Relaxed structures: TiTaC2

In TiTaC2, every C atom was replaced by B, Si or Ge. Each began in the structure of TiTaC2, and the atoms and the lattice relaxed within its symmetry.

TiTaSi2 (P4/mmm), relaxed in PBEsol:
{"group": "P4/mmm", "cell": {"a": 3.59, "c": 5.064}, "sites": [["Si", "1b", 0, 0, 0.5], ["Si", "1c", 0.5, 0.5, 0], ["Ta", "1a", 0, 0, 0], ["Ti", "1d", 0.5, 0.5, 0.5]]}

TiTaGe2 (P4/mmm), relaxed in PBEsol:
{"group": "P4/mmm", "cell": {"a": 3.654, "c": 5.156}, "sites": [["Ge", "1b", 0, 0, 0.5], ["Ge", "1c", 0.5, 0.5, 0], ["Ta", "1a", 0, 0, 0], ["Ti", "1d", 0.5, 0.5, 0.5]]}

TiTaGe2 (P4/mmm), relaxed in r2SCAN:
{"group": "P4/mmm", "cell": {"a": 3.681, "c": 5.196}, "sites": [["Ge", "1b", 0, 0, 0.5], ["Ge", "1c", 0.5, 0.5, 0], ["Ta", "1a", 0, 0, 0], ["Ti", "1d", 0.5, 0.5, 0.5]]}

TiTaB2 (P4/mmm), held on the lattice of TiTaC2, relaxed in PBEsol:
{"group": "P4/mmm", "cell": {"a": 3.099, "c": 4.357}, "sites": [["B", "1b", 0, 0, 0.5], ["B", "1c", 0.5, 0.5, 0], ["Ta", "1a", 0, 0, 0], ["Ti", "1d", 0.5, 0.5, 0.5]]}
